Relaxed structures: Ru5Co7

In Ru5Co7, every Ru atom was replaced by Fe, Cu, Ag or Ir. Each began in the structure of Ru5Co7, and the atoms and the lattice relaxed within its symmetry.

Ru5Co7 (P3m1), spin-polarized, relaxed in r2SCAN (VASP):
{"group": "P3m1", "cell": {"a": 2.623, "c": 24.422}, "sites": [["Co", "1a", 0, 0, 0.1297], ["Co", "1a", 0, 0, 0.2881], ["Co", "1a", 0, 0, 0.7934], ["Co", "1c", "2/3", "1/3", 0.0513], ["Co", "1c", "2/3", "1/3", 0.209], ["Co", "1c", "2/3", "1/3", 0.3668], ["Co", "1c", "2/3", "1/3", 0.5362], ["Ru", "1a", 0, 0, 0.4521], ["Ru", "1a", 0, 0, 0.6215], ["Ru", "1a", 0, 0, 0.9652], ["Ru", "1c", "2/3", "1/3", 0.7082], ["Ru", "1c", "2/3", "1/3", 0.8784]]}

Cu5Co7 (P3m1), spin-polarized, relaxed in r2SCAN (VASP):
{"group": "P3m1", "cell": {"a": 2.485, "c": 24.847}, "sites": [["Co", "1a", 0, 0, 0.1265], ["Co", "1a", 0, 0, 0.2897], ["Co", "1a", 0, 0, 0.7934], ["Co", "1c", "2/3", "1/3", 0.0478], ["Co", "1c", "2/3", "1/3", 0.2081], ["Co", "1c", "2/3", "1/3", 0.3688], ["Co", "1c", "2/3", "1/3", 0.5387], ["Cu", "1a", 0, 0, 0.4538], ["Cu", "1a", 0, 0, 0.6236], ["Cu", "1a", 0, 0, 0.9629], ["Cu", "1c", "2/3", "1/3", 0.7086], ["Cu", "1c", "2/3", "1/3", 0.8782]]}

Cu5Co7 (P3m1), held on the lattice of Ru5Co7, spin-polarized, relaxed in r2SCAN (VASP):
{"group": "P3m1", "cell": {"a": 2.623, "c": 24.425}, "sites": [["Co", "1a", 0, 0, 0.1268], ["Co", "1a", 0, 0, 0.2888], ["Co", "1a", 0, 0, 0.7938], ["Co", "1c", "2/3", "1/3", 0.0495], ["Co", "1c", "2/3", "1/3", 0.2094], ["Co", "1c", "2/3", "1/3", 0.3669], ["Co", "1c", "2/3", "1/3", 0.5377], ["Cu", "1a", 0, 0, 0.4521], ["Cu", "1a", 0, 0, 0.623], ["Cu", "1a", 0, 0, 0.9644], ["Cu", "1c", "2/3", "1/3", 0.7085], ["Cu", "1c", "2/3", "1/3", 0.8792]]}

Cu5Co7 (P3m1), held on the lattice of Ru5Co7, spin-polarized, relaxed in PBEsol (Quantum ESPRESSO):
{"group": "P3m1", "cell": {"a": 2.597, "c": 24.171}, "sites": [["Co", "1a", 0, 0, 0.1275], ["Co", "1a", 0, 0, 0.2896], ["Co", "1a", 0, 0, 0.7932], ["Co", "1c", "2/3", "1/3", 0.0488], ["Co", "1c", "2/3", "1/3", 0.2086], ["Co", "1c", "2/3", "1/3", 0.3683], ["Co", "1c", "2/3", "1/3", 0.538], ["Cu", "1a", 0, 0, 0.4535], ["Cu", "1a", 0, 0, 0.6224], ["Cu", "1a", 0, 0, 0.9638], ["Cu", "1c", "2/3", "1/3", 0.7086], ["Cu", "1c", "2/3", "1/3", 0.8777]]}
